Relaxed structures: HfH2S2

In HfH2S2, a fraction x of the Hf atoms was replaced by Zr. Every composition used one cell of 10 atoms with 2 of these sites, and the atoms and the lattice relaxed.

HfH2S2 (C2/m), relaxed in r2SCAN+D3(BJ) (VASP):
{"group": "C2/m", "cell": {"a": 6.271, "b": 3.626, "c": 8.324, "beta": 91.07}, "sites": [["H", "4i", 0.0524, 0, 0.5217], ["Hf", "2a", 0, 0, 0], ["S", "4i", 0.1707, 0.5, 0.1721]]}

HfH2S2 (C2/m), relaxed in rev-vdW-DF2 (Quantum ESPRESSO):
{"group": "C2/m", "cell": {"a": 6.282, "b": 3.633, "c": 8.655, "beta": 91.42}, "sites": [["H", "4i", 0.053, 0, 0.5228], ["Hf", "2a", 0, 0, 0], ["S", "4i", 0.1722, 0.5, 0.1676]]}

HfH2S2 (C2/m), relaxed in rVV10 (VASP):
{"group": "C2/m", "cell": {"a": 6.343, "b": 3.668, "c": 8.13, "beta": 91.69}, "sites": [["H", "4i", 0.0529, 0, 0.5218], ["Hf", "2a", 0, 0, 0], ["S", "4i", 0.1731, 0.5, 0.1788]]}

HfH2S2 (C2/m), relaxed in BEEF-vdW (VASP):
{"group": "C2/m", "cell": {"a": 6.314, "b": 3.651, "c": 8.933, "beta": 90.68}, "sites": [["H", "4i", 0.0541, 0, 0.516], ["Hf", "2a", 0, 0, 0], ["S", "4i", 0.1692, 0.5, 0.1617]]}

HfH2S2 (C2/m), relaxed in LDA (SIESTA):
{"group": "C2/m", "cell": {"a": 6.137, "b": 3.554, "c": 7.849, "beta": 92.71}, "sites": [["H", "4i", 0.0495, 0, 0.5354], ["Hf", "2a", 0, 0, 0], ["S", "4i", 0.1773, 0.5, 0.1841]]}

HfZrH4S4 (C2/m), relaxed in rev-vdW-DF2 (Quantum ESPRESSO):
{"group": "C2/m", "cell": {"a": 18.198, "b": 3.648, "c": 6.309, "beta": 108.88}, "sites": [["H", "4i", 0.2385, 0, 0.2924], ["H", "4i", 0.2391, 0.5, 0.7915], ["Hf", "2d", 0, 0.5, 0.5], ["S", "4i", 0.0843, 0, 0.4144], ["S", "4i", 0.0845, 0.5, 0.9102], ["Zr", "2a", 0, 0, 0]]}

HfZrH4S4 (C2/m), relaxed in rVV10 (VASP):
{"group": "C2/m", "cell": {"a": 17.272, "b": 3.687, "c": 6.378, "beta": 109.89}, "sites": [["H", "4i", 0.2386, 0, 0.2925], ["H", "4i", 0.2393, 0.5, 0.7903], ["Hf", "2d", 0, 0.5, 0.5], ["S", "4i", 0.0895, 0, 0.4186], ["S", "4i", 0.0898, 0.5, 0.9137], ["Zr", "2a", 0, 0, 0]]}

HfZrH4S4 (C2/m), relaxed in BEEF-vdW (VASP):
{"group": "C2/m", "cell": {"a": 18.867, "b": 3.672, "c": 6.352, "beta": 108.91}, "sites": [["H", "4i", 0.2417, 0, 0.2965], ["H", "4i", 0.2423, 0.5, 0.7952], ["Hf", "2d", 0, 0.5, 0.5], ["S", "4i", 0.0809, 0, 0.4141], ["S", "4i", 0.0812, 0.5, 0.9089], ["Zr", "2a", 0, 0, 0]]}

HfZrH4S4 (C2/m), relaxed in LDA (SIESTA):
{"group": "C2/m", "cell": {"a": 16.55, "b": 3.576, "c": 6.18, "beta": 108.94}, "sites": [["H", "4i", 0.2331, 0, 0.2865], ["H", "4i", 0.2338, 0.5, 0.7842], ["Hf", "2d", 0, 0.5, 0.5], ["S", "4i", 0.0922, 0, 0.4171], ["S", "4i", 0.0927, 0.5, 0.9111], ["Zr", "2a", 0, 0, 0]]}

ZrH2S2 (C2/m), relaxed in r2SCAN+D3(BJ) (VASP) (doubtful):
{"group": "C2/m", "cell": {"a": 6.358, "b": 3.676, "c": 8.297, "beta": 91.16}, "sites": [["H", "4i", 0.0522, 0, 0.521], ["S", "4i", 0.1711, 0.5, 0.1736], ["Zr", "2a", 0, 0, 0]]}

ZrH2S2 (C2/m), relaxed in rev-vdW-DF2 (Quantum ESPRESSO):
{"group": "C2/m", "cell": {"a": 6.335, "b": 3.663, "c": 8.568, "beta": 91.41}, "sites": [["H", "4i", 0.053, 0, 0.5225], ["S", "4i", 0.1721, 0.5, 0.1699], ["Zr", "2a", 0, 0, 0]]}

ZrH2S2 (C2/m), relaxed in BEEF-vdW (VASP):
{"group": "C2/m", "cell": {"a": 6.388, "b": 3.694, "c": 8.912, "beta": 90.87}, "sites": [["H", "4i", 0.0538, 0, 0.5157], ["S", "4i", 0.1699, 0.5, 0.1627], ["Zr", "2a", 0, 0, 0]]}
